Relaxed structures: TiB2

In TiB2, a fraction x of the Ti atoms was replaced by V. Every composition used one cell of 9 atoms with 3 of these sites, and the atoms and the lattice relaxed.

Ti2VB6 (R-3m), relaxed in LDA (VASP):
{"group": "R-3m", "cell": {"a": 5.171, "c": 9.288}, "sites": [["B", "18g", 0, 0.334, 0.5], ["Ti", "6c", 0, 0, 0.3334], ["V", "3a", 0, 0, 0]]}

TiV2B6 (R-3m), relaxed in LDA (VASP):
{"group": "R-3m", "cell": {"a": 5.152, "c": 9.08}, "sites": [["B", "18g", 0, 0.3325, 0.5], ["Ti", "3a", 0, 0, 0], ["V", "6c", 0, 0, 0.3329]]}
